Relaxed structures: Fe3SnC

In Fe3SnC, one Sn atom in 8 was replaced by Sb or Pb. All runs used one cell of 40 atoms, in which the atoms and the lattice relaxed.

Fe3SnC (Pm-3m), relaxed in r2SCAN (doubtful: the cells may be in different spin or electronic states, so their differences needn't come from the stated change):
{"group": "Pm-3m", "cell": {"a": 3.794}, "sites": [["C", "1b", 0.5, 0.5, 0.5], ["Fe", "3c", 0, 0.5, 0.5], ["Sn", "1a", 0, 0, 0]]}

Fe3SnC (Pm-3m), relaxed in r2SCAN+rVV10 (doubtful: the cells may be in different spin or electronic states, so their differences needn't come from the stated change):
{"group": "Pm-3m", "cell": {"a": 3.784}, "sites": [["C", "1b", 0.5, 0.5, 0.5], ["Fe", "3c", 0, 0.5, 0.5], ["Sn", "1a", 0, 0, 0]]}

Fe3SnC (Pm-3m), relaxed in HSE06 (doubtful: the cells may be in different spin or electronic states, so their differences needn't come from the stated change):
{"group": "Pm-3m", "cell": {"a": 3.764}, "sites": [["C", "1b", 0.5, 0.5, 0.5], ["Fe", "3c", 0, 0.5, 0.5], ["Sn", "1a", 0, 0, 0]]}

Sb substituting for Sn in Fe3SnC (Pm-3m), 1 in 8, relaxed in r2SCAN (doubtful: the cells may be in different spin or electronic states, so their differences needn't come from the stated change):
{"group": "Pm-3m", "cell": {"a": 7.587}, "sites": [["C", "8g", 0.2504, 0.2504, 0.2504], ["Fe", "12i", 0, 0.248, 0.248], ["Fe", "12j", 0.2496, 0.2496, 0.5], ["Sb", "1a", 0, 0, 0], ["Sn", "1b", 0.5, 0.5, 0.5], ["Sn", "3c", 0, 0.5, 0.5], ["Sn", "3d", 0, 0, 0.5]]}

Sb substituting for Sn in Fe3SnC (Pm-3m), 1 in 8, relaxed in PBEsol (doubtful: the cells may be in different spin or electronic states, so their differences needn't come from the stated change):
{"group": "Pm-3m", "cell": {"a": 7.563}, "sites": [["C", "8g", 0.2504, 0.2504, 0.2504], ["Fe", "12i", 0, 0.248, 0.248], ["Fe", "12j", 0.2496, 0.2496, 0.5], ["Sb", "1a", 0, 0, 0], ["Sn", "1b", 0.5, 0.5, 0.5], ["Sn", "3c", 0, 0.5, 0.5], ["Sn", "3d", 0, 0, 0.5]]}

Sb substituting for Sn in Fe3SnC (Pm-3m), 1 in 8, relaxed in r2SCAN+rVV10 (doubtful: the cells may be in different spin or electronic states, so their differences needn't come from the stated change):
{"group": "Pm-3m", "cell": {"a": 7.567}, "sites": [["C", "8g", 0.2504, 0.2504, 0.2504], ["Fe", "12i", 0, 0.248, 0.248], ["Fe", "12j", 0.2496, 0.2496, 0.5], ["Sb", "1a", 0, 0, 0], ["Sn", "1b", 0.5, 0.5, 0.5], ["Sn", "3c", 0, 0.5, 0.5], ["Sn", "3d", 0, 0, 0.5]]}

Sb substituting for Sn in Fe3SnC (Pm-3m), 1 in 8, relaxed in HSE06 (doubtful: the cells may be in different spin or electronic states, so their differences needn't come from the stated change):
{"group": "Pm-3m", "cell": {"a": 7.524}, "sites": [["C", "8g", 0.2505, 0.2505, 0.2505], ["Fe", "12i", 0, 0.2479, 0.2479], ["Fe", "12j", 0.2494, 0.2494, 0.5], ["Sb", "1a", 0, 0, 0], ["Sn", "1b", 0.5, 0.5, 0.5], ["Sn", "3c", 0, 0.5, 0.5], ["Sn", "3d", 0, 0, 0.5]]}

Pb substituting for Sn in Fe3SnC (Pm-3m), 1 in 8, spin-polarized, relaxed in r2SCAN (doubtful: the cells may be in different spin or electronic states, so their differences needn't come from the stated change):
{"group": "Pm-3m", "cell": {"a": 7.825}, "sites": [["C", "8g", 0.2499, 0.2499, 0.2499], ["Fe", "12i", 0, 0.2541, 0.2541], ["Fe", "12j", 0.2502, 0.2502, 0.5], ["Pb", "1a", 0, 0, 0], ["Sn", "1b", 0.5, 0.5, 0.5], ["Sn", "3c", 0, 0.5, 0.5], ["Sn", "3d", 0, 0, 0.5]]}

Pb substituting for Sn in Fe3SnC (Pm-3m), 1 in 8, spin-polarized, relaxed in PBEsol (doubtful: the cells may be in different spin or electronic states, so their differences needn't come from the stated change):
{"group": "Pm-3m", "cell": {"a": 7.579}, "sites": [["C", "8g", 0.2501, 0.2501, 0.2501], ["Fe", "12i", 0, 0.2526, 0.2526], ["Fe", "12j", 0.2504, 0.2504, 0.5], ["Pb", "1a", 0, 0, 0], ["Sn", "1b", 0.5, 0.5, 0.5], ["Sn", "3c", 0, 0.5, 0.5], ["Sn", "3d", 0, 0, 0.5]]}

Pb substituting for Sn in Fe3SnC (Pm-3m), 1 in 8, spin-polarized, relaxed in r2SCAN+rVV10 (doubtful: the cells may be in different spin or electronic states, so their differences needn't come from the stated change):
{"group": "Pm-3m", "cell": {"a": 7.795}, "sites": [["C", "8g", 0.2499, 0.2499, 0.2499], ["Fe", "12i", 0, 0.254, 0.254], ["Fe", "12j", 0.2503, 0.2503, 0.5], ["Pb", "1a", 0, 0, 0], ["Sn", "1b", 0.5, 0.5, 0.5], ["Sn", "3c", 0, 0.5, 0.5], ["Sn", "3d", 0, 0, 0.5]]}

Pb substituting for Sn in Fe3SnC (Pm-3m), 1 in 8, spin-polarized, relaxed in HSE06 (doubtful):
{"group": "Pm-3m", "cell": {"a": 8.162}, "sites": [["C", "8g", 0.2496, 0.2496, 0.2496], ["Fe", "12i", 0, 0.2521, 0.2521], ["Fe", "12j", 0.2505, 0.2505, 0.5], ["Pb", "1a", 0, 0, 0], ["Sn", "1b", 0.5, 0.5, 0.5], ["Sn", "3c", 0, 0.5, 0.5], ["Sn", "3d", 0, 0, 0.5]]}
